Relaxed structures: FeIr5

A uniaxial stress strained FeIr5 along [100]. Positive strain is tensile. The atoms and the rest of the lattice relaxed, so that the only stress is the imposed one.

FeIr5 (Cmmm), spin-polarized, relaxed in HSE06:
{"group": "Cmmm", "cell": {"a": 3.829, "b": 11.467, "c": 3.798}, "sites": [["Fe", "2a", 0, 0, 0], ["Ir", "2c", 0, 0.5, 0.5], ["Ir", "4i", 0, 0.331, 0], ["Ir", "4j", 0, 0.1648, 0.5]]}

FeIr5 (Cmmm), -1.2% uniaxial strain along [100], spin-polarized, relaxed in r2SCAN:
{"group": "Cmmm", "cell": {"a": 3.789, "b": 11.489, "c": 3.83}, "sites": [["Fe", "2a", 0, 0, 0], ["Ir", "2c", 0, 0.5, 0.5], ["Ir", "4i", 0, 0.3331, 0], ["Ir", "4j", 0, 0.1646, 0.5]]}

FeIr5 (Cmmm), -1.2% uniaxial strain along [100], spin-polarized, relaxed in PBEsol:
{"group": "Cmmm", "cell": {"a": 3.75, "b": 11.375, "c": 3.797}, "sites": [["Fe", "2a", 0, 0, 0], ["Ir", "2c", 0, 0.5, 0.5], ["Ir", "4i", 0, 0.3348, 0], ["Ir", "4j", 0, 0.164, 0.5]]}

FeIr5 (Cmmm), -1.2% uniaxial strain along [100], spin-polarized, relaxed in HSE06:
{"group": "Cmmm", "cell": {"a": 3.783, "b": 11.505, "c": 3.815}, "sites": [["Fe", "2a", 0, 0, 0], ["Ir", "2c", 0, 0.5, 0.5], ["Ir", "4i", 0, 0.3315, 0], ["Ir", "4j", 0, 0.1655, 0.5]]}

FeIr5 (Cmmm), +1.2% uniaxial strain along [100], spin-polarized, relaxed in r2SCAN:
{"group": "Cmmm", "cell": {"a": 3.881, "b": 11.414, "c": 3.797}, "sites": [["Fe", "2a", 0, 0, 0], ["Ir", "2c", 0, 0.5, 0.5], ["Ir", "4i", 0, 0.3322, 0], ["Ir", "4j", 0, 0.1634, 0.5]]}

FeIr5 (Cmmm), +1.2% uniaxial strain along [100], spin-polarized, relaxed in PBEsol:
{"group": "Cmmm", "cell": {"a": 3.841, "b": 11.31, "c": 3.768}, "sites": [["Fe", "2a", 0, 0, 0], ["Ir", "2c", 0, 0.5, 0.5], ["Ir", "4i", 0, 0.3338, 0], ["Ir", "4j", 0, 0.1629, 0.5]]}

FeIr5 (Cmmm), +1.2% uniaxial strain along [100], spin-polarized, relaxed in HSE06:
{"group": "Cmmm", "cell": {"a": 3.875, "b": 11.429, "c": 3.781}, "sites": [["Fe", "2a", 0, 0, 0], ["Ir", "2c", 0, 0.5, 0.5], ["Ir", "4i", 0, 0.3306, 0], ["Ir", "4j", 0, 0.1642, 0.5]]}

FeIr5 (Cmmm), +2.4% uniaxial strain along [100], spin-polarized, relaxed in r2SCAN:
{"group": "Cmmm", "cell": {"a": 3.927, "b": 11.384, "c": 3.781}, "sites": [["Fe", "2a", 0, 0, 0], ["Ir", "2c", 0, 0.5, 0.5], ["Ir", "4i", 0, 0.3317, 0], ["Ir", "4j", 0, 0.1628, 0.5]]}

FeIr5 (Cmmm), +2.4% uniaxial strain along [100], spin-polarized, relaxed in PBEsol:
{"group": "Cmmm", "cell": {"a": 3.887, "b": 11.281, "c": 3.755}, "sites": [["Fe", "2a", 0, 0, 0], ["Ir", "2c", 0, 0.5, 0.5], ["Ir", "4i", 0, 0.3334, 0], ["Ir", "4j", 0, 0.1624, 0.5]]}

FeIr5 (Cmmm), +2.4% uniaxial strain along [100], spin-polarized, relaxed in HSE06:
{"group": "Cmmm", "cell": {"a": 3.921, "b": 11.396, "c": 3.766}, "sites": [["Fe", "2a", 0, 0, 0], ["Ir", "2c", 0, 0.5, 0.5], ["Ir", "4i", 0, 0.3302, 0], ["Ir", "4j", 0, 0.1636, 0.5]]}

FeIr5 (Cmmm), +2.4% uniaxial strain along [100], other dimensions held, spin-polarized, relaxed in r2SCAN:
{"group": "Cmmm", "cell": {"a": 3.927, "b": 11.45, "c": 3.813}, "sites": [["Fe", "2a", 0, 0, 0], ["Ir", "2c", 0, 0.5, 0.5], ["Ir", "4i", 0, 0.3317, 0], ["Ir", "4j", 0, 0.1632, 0.5]]}

FeIr5 (Cmmm), +2.4% uniaxial strain along [100], other dimensions held, spin-polarized, relaxed in PBEsol:
{"group": "Cmmm", "cell": {"a": 3.887, "b": 11.341, "c": 3.782}, "sites": [["Fe", "2a", 0, 0, 0], ["Ir", "2c", 0, 0.5, 0.5], ["Ir", "4i", 0, 0.3334, 0], ["Ir", "4j", 0, 0.1627, 0.5]]}

FeIr5 (Cmmm), +2.4% uniaxial strain along [100], other dimensions held, spin-polarized, relaxed in HSE06:
{"group": "Cmmm", "cell": {"a": 3.921, "b": 11.465, "c": 3.797}, "sites": [["Fe", "2a", 0, 0, 0], ["Ir", "2c", 0, 0.5, 0.5], ["Ir", "4i", 0, 0.3302, 0], ["Ir", "4j", 0, 0.1642, 0.5]]}
